Relaxed structures: KNiS6I

In KNiS6I, every Ni atom was replaced by Pd or Pt. Each began in the structure of KNiS6I, and the atoms and the lattice relaxed within its symmetry.

KPtS6I (P312), held on the lattice of KNiS6I, relaxed in PBEsol (VASP):
{"group": "P312", "cell": {"a": 5.98, "c": 7.453}, "sites": [["I", "1b", 0, 0, 0.5], ["K", "1c", "1/3", "2/3", 0], ["Pt", "1f", "2/3", "1/3", 0.5], ["S", "6l", 0.3508, 0.0284, 0.6898]]}
